Relaxed structures: Ge2Si3C3

One point defect at a time was put into Ge2Si3C3: C vacancy (site 1 of 2); Si-on-C antisite (site 2 of 2); Ge interstitial. The perfect cell has 32 atoms. Its lattice was held, and the atoms relaxed.

Ge2Si3C3 (Amm2), relaxed in PBEsol (GPAW):
{"group": "Amm2", "cell": {"a": 3.255, "b": 6.828, "c": 9.561}, "sites": [["C", "2b", 0.5, 0, 0.366], ["C", "4d", 0, 0.2485, 0.1322], ["Ge", "2a", 0, 0, 0.0263], ["Ge", "2a", 0, 0, 0.4999], ["Si", "2b", 0.5, 0, 0.8634], ["Si", "4e", 0.5, 0.2243, 0.2399]]}

A neutral C vacancy (site 1 of 2) in Ge2Si3C3 (Amm2), 32-atom cell, relaxed in PBEsol (GPAW):
31
Lattice="0 -6.8279 0 6.5105 3.414 4.7803 -6.5105 3.414 4.7803" pbc="T T T"
Ge 0 -3.463 0.045
C -1.667 -3.545 1.27
C 1.667 -3.545 1.27
Si -1.674 -0.067 1.354
Si 1.674 -0.067 1.354
Si -1.812 -2.029 2.43
Si 1.812 -2.029 2.43
Si -1.585 1.803 2.584
Si 1.585 1.803 2.584
C -3.332 -1.76 3.538
C 3.332 -1.76 3.538
C -3.268 1.65 3.536
C 3.268 1.65 3.536
C 0 1.698 3.621
Ge 0 -2.034 3.921
Ge -3.157 -3.479 4.599
Ge 3.157 -3.479 4.599
Ge -3.23 -0.066 4.805
Ge 3.23 -0.066 4.805
Ge 0 0.181 4.959
Si -1.191 3.415 5.847
Si 1.191 3.415 5.847
C -1.65 0.021 6.157
C 1.65 0.021 6.157
Si -1.614 -1.618 7.251
Si 1.614 -1.618 7.251
Si -1.588 1.572 7.28
Si 1.588 1.572 7.28
C 0 1.668 8.343
C 0 5.094 8.33
Ge 0 -0.049 9.373

A neutral Si-on-C antisite (site 2 of 2) in Ge2Si3C3 (Amm2), 32-atom cell, relaxed in PBEsol (GPAW):
{"group": "Imm2", "cell": {"a": 6.828, "b": 13.021, "c": 9.561}, "sites": [["C", "2a", 0, 0, 0.6341], ["C", "4d", 0, 0.2509, 0.6333], ["C", "8e", 0.2442, 0.1278, 0.8598], ["C", "8e", 0.2446, 0.1279, 0.3775], ["Ge", "4d", 0, 0.1258, 0.9702], ["Ge", "4d", 0, 0.1268, 0.508], ["Ge", "4d", 0, 0.362, 0.4792], ["Ge", "4d", 0, 0.3739, 0.9764], ["Si", "2a", 0, 0, 0.1339], ["Si", "2b", 0, 0.5, 0.1368], ["Si", "2b", 0, 0.5, 0.6289], ["Si", "4c", 0.2232, 0, 0.758], ["Si", "4c", 0.2484, 0, 0.2811], ["Si", "4d", 0, 0.2474, 0.1372], ["Si", "8e", 0.2224, 0.2535, 0.7576]]}

A neutral Ge interstitial in Ge2Si3C3 (Amm2), 32-atom cell, relaxed in PBEsol (GPAW):
33
Lattice="0 -6.8279 0 6.5105 3.414 4.7803 -6.5105 3.414 4.7803" pbc="T T T"
C 1.481 -3.467 1.135
Si 1.533 -0.033 1.325
Si -1.777 -0.011 1.414
C -1.489 -3.459 1.702
Si 1.547 -2.002 2.327
Si 1.558 -4.907 2.359
Si -1.59 -1.88 2.668
Si -1.541 1.795 2.746
C 3.255 -1.998 3.081
C 3.255 1.916 3.145
C -3.255 -1.728 3.646
C 0.107 -1.728 3.588
Ge 3.255 -0.023 3.612
C 0.147 1.655 3.643
C -3.255 1.664 3.68
Ge 3.255 -3.431 4.415
Ge -3.255 -3.435 4.65
Ge 0.148 -3.434 4.59
Ge -3.255 -0.041 4.849
Ge 0.225 -0.048 4.837
Ge 6.285 -0.048 4.837
Ge 3.255 -0.65 5.782
C -1.481 -0.054 5.916
Si -1.533 3.381 6.106
Si 1.777 3.403 6.195
C 1.489 -0.045 6.482
Si -1.558 -1.493 7.139
Si -1.547 1.411 7.107
Si 1.59 1.534 7.448
Si 1.541 5.209 7.526
C -0.107 1.686 8.368
C -0.147 5.069 8.424
Ge -0.148 -0.02 9.37
